InGa5N3Sb3 (P3m1)

This crystal was derived from InGa5N3P3 (P3m1; itself made from GaN by substitution) by replacing P by Sb.

PBEsol: plane-wave DFT (VASP), gave the structure
PET-OMAD-S: machine-learned potential, relaxed for itself

Computing times, on virtual CPUs of a shared server
Method | k-points | One run
PBEsol (VASP) | 11×11×2 | not given
rSCAN (GPAW) | 11×11×2 | 20 min on 8 CPUs
PET-OMAD-S | n/a | 2.4 s on 1 CPU
One run is the wall time to compute the 12-atom cell from scratch, at fixed geometry with those k-points, plus any analysis of its bands, orbitals and charges, which differs between methods.

An atom moved by 1.0 Å as the cell relaxed, so its bonds may not be those that it was built with. The cell's proportions changed by 63% as it relaxed. A machine-learned potential finds that this structure, once disturbed, distorts and gains at least 15 meV per atom. The density of states is a broadened average over interpolated bands, and can be 20% or more from the value at the Fermi level itself.

The crystal is trigonal (P3m1). Its primitive cell in extended XYZ format, in Å:
12
Lattice="-1.5814 2.7391 0 -1.5814 -2.7391 0 0 0 26.1796" pbc="T T T"
N 0 0 7.851
N 0 0 16.418
N 0 0 25.004
Sb -1.581 0.913 2.187
Sb -1.581 0.913 11.216
Sb -1.581 0.913 19.79
Ga -1.581 0.913 8.477
Ga 0 0 14.425
Ga -1.581 0.913 17.07
Ga 0 0 23.007
Ga -1.581 0.913 25.654
In 0 0 5.614

Formation energy (eV/atom): PBEsol gives −0.093, PET-OMAD-S gives −0.085
Volume per atom (Å³): PBEsol gives 18.90, PET-OMAD-S gives 18.50
Density of states within 0.4 eV of E_F (states/eV per atom): PBEsol gives 0.29

It has no band gap in PBEsol. With 14×14×3 k-points in place of 11×11×2, PBEsol gives a density of states within 0.4 eV of E_F of 0.26 states/eV per atom.

At 0 K, PET-OMAD-S finds a vibration that is very soft or unstable.